Relaxed structures: Sr2YScPt4Zn2

In Sr2YScPt4Zn2, every Pt atom was replaced by Ni or Ag. Each began in the structure of Sr2YScPt4Zn2, and the atoms and the lattice relaxed within its symmetry.

Sr2YScPt4Zn2 (C222), relaxed in AM05 (VASP):
{"group": "C222", "cell": {"a": 5.978, "b": 12.05, "c": 5.973}, "sites": [["Pt", "8l", 0.2428, 0.36, 0.2587], ["Sc", "2c", 0, 0.5, 0.5], ["Sr", "4k", 0.25, 0.25, 0.7507], ["Y", "2a", 0, 0, 0], ["Zn", "2b", 0, 0.5, 0], ["Zn", "2d", 0, 0, 0.5]]}

Sr2YScPt4Zn2 (C222), relaxed in r2SCAN+rVV10 (our DFT code):
{"group": "C222", "cell": {"a": 5.992, "b": 12.102, "c": 5.987}, "sites": [["Pt", "8l", 0.2425, 0.3603, 0.2591], ["Sc", "2c", 0, 0.5, 0.5], ["Sr", "4k", 0.25, 0.25, 0.7508], ["Y", "2a", 0, 0, 0], ["Zn", "2b", 0, 0.5, 0], ["Zn", "2d", 0, 0, 0.5]]}

Sr2YScPt4Zn2 (C222), relaxed in LDA (SIESTA):
{"group": "C222", "cell": {"a": 5.869, "b": 11.951, "c": 5.866}, "sites": [["Pt", "8l", 0.2422, 0.3601, 0.2594], ["Sc", "2c", 0, 0.5, 0.5], ["Sr", "4k", 0.25, 0.25, 0.7514], ["Y", "2a", 0, 0, 0], ["Zn", "2b", 0, 0.5, 0], ["Zn", "2d", 0, 0, 0.5]]}

Sr2YScNi4Zn2 (C222), relaxed in PBEsol (our DFT code):
{"group": "C222", "cell": {"a": 5.867, "b": 11.17, "c": 5.862}, "sites": [["Ni", "8l", 0.243, 0.1444, 0.2418], ["Sc", "2a", 0, 0, 0], ["Sr", "4k", 0.25, 0.25, 0.7519], ["Y", "2c", 0, 0.5, 0.5], ["Zn", "2b", 0, 0.5, 0], ["Zn", "2d", 0, 0, 0.5]]}

Sr2YScNi4Zn2 (C222), relaxed in AM05 (VASP):
{"group": "C222", "cell": {"a": 5.878, "b": 11.215, "c": 5.872}, "sites": [["Ni", "8l", 0.2432, 0.3556, 0.258], ["Sc", "2c", 0, 0.5, 0.5], ["Sr", "4k", 0.25, 0.25, 0.7482], ["Y", "2a", 0, 0, 0], ["Zn", "2b", 0, 0.5, 0], ["Zn", "2d", 0, 0, 0.5]]}

Sr2YScNi4Zn2 (C222), relaxed in r2SCAN+rVV10 (our DFT code):
{"group": "C222", "cell": {"a": 5.912, "b": 11.181, "c": 5.906}, "sites": [["Ni", "8l", 0.2429, 0.3551, 0.2583], ["Sc", "2c", 0, 0.5, 0.5], ["Sr", "4k", 0.25, 0.25, 0.7479], ["Y", "2a", 0, 0, 0], ["Zn", "2b", 0, 0.5, 0], ["Zn", "2d", 0, 0, 0.5]]}

Sr2YScNi4Zn2 (C222), relaxed in HSE06 (our DFT code):
{"group": "C222", "cell": {"a": 5.949, "b": 11.418, "c": 5.944}, "sites": [["Ni", "8l", 0.2429, 0.357, 0.2583], ["Sc", "2c", 0, 0.5, 0.5], ["Sr", "4k", 0.25, 0.25, 0.7471], ["Y", "2a", 0, 0, 0], ["Zn", "2b", 0, 0.5, 0], ["Zn", "2d", 0, 0, 0.5]]}

Sr2YScNi4Zn2 (C222), relaxed in LDA (SIESTA):
{"group": "C222", "cell": {"a": 5.761, "b": 10.837, "c": 5.756}, "sites": [["Ni", "8l", 0.2423, 0.3571, 0.2582], ["Sc", "2c", 0, 0.5, 0.5], ["Sr", "4k", 0.25, 0.25, 0.7476], ["Y", "2a", 0, 0, 0], ["Zn", "2b", 0, 0.5, 0], ["Zn", "2d", 0, 0, 0.5]]}

Sr2YScAg4Zn2 (C222), unstable to distortion according to a learned potential, relaxed in PBEsol (our DFT code):
{"group": "C222", "cell": {"a": 6.013, "b": 13.093, "c": 6.009}, "sites": [["Ag", "8l", 0.243, 0.144, 0.2394], ["Sc", "2a", 0, 0, 0], ["Sr", "4k", 0.25, 0.25, 0.7453], ["Y", "2c", 0, 0.5, 0.5], ["Zn", "2b", 0, 0.5, 0], ["Zn", "2d", 0, 0, 0.5]]}

Sr2YScAg4Zn2 (C222), unstable to distortion according to a learned potential, relaxed in AM05 (VASP):
{"group": "C222", "cell": {"a": 6.03, "b": 13.142, "c": 6.027}, "sites": [["Ag", "8l", 0.2433, 0.3558, 0.2605], ["Sc", "2c", 0, 0.5, 0.5], ["Sr", "4k", 0.25, 0.25, 0.7548], ["Y", "2a", 0, 0, 0], ["Zn", "2b", 0, 0.5, 0], ["Zn", "2d", 0, 0, 0.5]]}

Sr2YScAg4Zn2 (C222), unstable to distortion according to a learned potential, relaxed in r2SCAN+rVV10 (our DFT code):
{"group": "C222", "cell": {"a": 6.034, "b": 13.221, "c": 6.033}, "sites": [["Ag", "8l", 0.2429, 0.3556, 0.2609], ["Sc", "2c", 0, 0.5, 0.5], ["Sr", "4k", 0.25, 0.25, 0.7547], ["Y", "2a", 0, 0, 0], ["Zn", "2b", 0, 0.5, 0], ["Zn", "2d", 0, 0, 0.5]]}

Sr2YScAg4Zn2 (C222), unstable to distortion according to a learned potential, relaxed in HSE06 (our DFT code):
{"group": "C222", "cell": {"a": 6.123, "b": 13.49, "c": 6.124}, "sites": [["Ag", "8l", 0.2425, 0.1442, 0.2394], ["Sc", "2a", 0, 0, 0], ["Sr", "4k", 0.25, 0.25, 0.7456], ["Y", "2c", 0, 0.5, 0.5], ["Zn", "2b", 0, 0.5, 0], ["Zn", "2d", 0, 0, 0.5]]}

Sr2YScAg4Zn2 (C222), unstable to distortion according to a learned potential, relaxed in LDA (SIESTA):
{"group": "C222", "cell": {"a": 5.901, "b": 12.817, "c": 5.894}, "sites": [["Ag", "8l", 0.2429, 0.144, 0.2398], ["Sc", "2a", 0, 0, 0], ["Sr", "4k", 0.25, 0.25, 0.7456], ["Y", "2c", 0, 0.5, 0.5], ["Zn", "2b", 0, 0.5, 0], ["Zn", "2d", 0, 0, 0.5]]}

Sr2YScNi4Zn2 (C222), held on the lattice of Sr2YScPt4Zn2, relaxed in r2SCAN (our DFT code):
{"group": "C222", "cell": {"a": 6.026, "b": 12.14, "c": 6.021}, "sites": [["Ni", "8l", 0.2436, 0.3565, 0.2597], ["Sc", "2c", 0, 0.5, 0.5], ["Sr", "4k", 0.25, 0.25, 0.7481], ["Y", "2a", 0, 0, 0], ["Zn", "2b", 0, 0.5, 0], ["Zn", "2d", 0, 0, 0.5]]}

Sr2YScNi4Zn2 (C222), held on the lattice of Sr2YScPt4Zn2, relaxed in PBEsol (our DFT code):
{"group": "C222", "cell": {"a": 5.969, "b": 12.049, "c": 5.964}, "sites": [["Ni", "8l", 0.2437, 0.3569, 0.2595], ["Sc", "2c", 0, 0.5, 0.5], ["Sr", "4k", 0.25, 0.25, 0.7483], ["Y", "2a", 0, 0, 0], ["Zn", "2b", 0, 0.5, 0], ["Zn", "2d", 0, 0, 0.5]]}

Sr2YScNi4Zn2 (C222), held on the lattice of Sr2YScPt4Zn2, relaxed in AM05 (VASP):
{"group": "C222", "cell": {"a": 5.978, "b": 12.05, "c": 5.973}, "sites": [["Ni", "8l", 0.2438, 0.3571, 0.2591], ["Sc", "2c", 0, 0.5, 0.5], ["Sr", "4k", 0.25, 0.25, 0.7484], ["Y", "2a", 0, 0, 0], ["Zn", "2b", 0, 0.5, 0], ["Zn", "2d", 0, 0, 0.5]]}

Sr2YScNi4Zn2 (C222), held on the lattice of Sr2YScPt4Zn2, relaxed in r2SCAN+rVV10 (our DFT code):
{"group": "C222", "cell": {"a": 5.992, "b": 12.101, "c": 5.987}, "sites": [["Ni", "8l", 0.2437, 0.356, 0.2598], ["Sc", "2c", 0, 0.5, 0.5], ["Sr", "4k", 0.25, 0.25, 0.7486], ["Y", "2a", 0, 0, 0], ["Zn", "2b", 0, 0.5, 0], ["Zn", "2d", 0, 0, 0.5]]}

Sr2YScNi4Zn2 (C222), held on the lattice of Sr2YScPt4Zn2, relaxed in HSE06 (our DFT code):
{"group": "C222", "cell": {"a": 6.051, "b": 12.181, "c": 6.045}, "sites": [["Ni", "8l", 0.2428, 0.3613, 0.2594], ["Sc", "2c", 0, 0.5, 0.5], ["Sr", "4k", 0.25, 0.25, 0.7468], ["Y", "2a", 0, 0, 0], ["Zn", "2b", 0, 0.5, 0], ["Zn", "2d", 0, 0, 0.5]]}

Sr2YScNi4Zn2 (C222), held on the lattice of Sr2YScPt4Zn2, relaxed in LDA (SIESTA):
{"group": "C222", "cell": {"a": 5.869, "b": 11.952, "c": 5.866}, "sites": [["Ni", "8l", 0.2441, 0.3574, 0.26], ["Sc", "2c", 0, 0.5, 0.5], ["Sr", "4k", 0.25, 0.25, 0.749], ["Y", "2a", 0, 0, 0], ["Zn", "2b", 0, 0.5, 0], ["Zn", "2d", 0, 0, 0.5]]}
